Relaxed structures: FePd

Films of FePd with (10-10) faces were cut to different thicknesses. Each has the bulk's composition, and bare surfaces. The in-plane lattice was held at the bulk's, and all atoms relaxed.

The (10-10) surface of FePd (P63/mmc), 4.6 Å film, spin-polarized, relaxed in PBEsol (GPAW):
8
Lattice="2.6755 0 0 0 8.5968 0 0 0 16.8639" pbc="T T F"
Fe 0 2.149 6.741
Pd 1.338 0.013 7.261
Pd 1.338 4.285 7.261
Fe 0 6.448 8.073
Fe 1.338 2.149 8.791
Pd 0 4.312 9.603
Pd 0 8.583 9.603
Fe 1.338 6.448 10.123

The (10-10) surface of FePd (P63/mmc), 7.0 Å film, spin-polarized, relaxed in PBEsol (GPAW):
12
Lattice="2.6755 0 0 0 8.5968 0 0 0 19.1822" pbc="T T F"
Fe 0 2.149 6.748
Pd 1.338 4.305 7.247
Pd 1.338 8.59 7.247
Fe 0 6.448 8.098
Fe 1.338 2.149 8.829
Pd 0 0 9.591
Pd 0 4.298 9.591
Fe 1.338 6.448 10.353
Fe 0 2.149 11.084
Pd 1.338 0.006 11.935
Pd 1.338 4.292 11.935
Fe 0 6.448 12.434

The (10-10) surface of FePd (P63/mmc), 9.3 Å film, spin-polarized, relaxed in PBEsol (GPAW):
16
Lattice="2.6755 0 0 0 8.5968 0 0 0 21.5006" pbc="T T F"
Fe 0 2.149 6.78
Pd 1.338 4.305 7.246
Pd 1.338 8.59 7.246
Fe 0 6.448 8.104
Fe 1.338 2.149 8.859
Pd 0 4.323 9.584
Pd 0 8.572 9.584
Fe 1.338 6.448 10.359
Fe 0 2.149 11.141
Pd 1.338 0.025 11.917
Pd 1.338 4.274 11.917
Fe 0 6.448 12.642
Fe 1.338 2.149 13.397
Pd 0 0.006 14.255
Pd 0 4.292 14.255
Fe 1.338 6.448 14.72
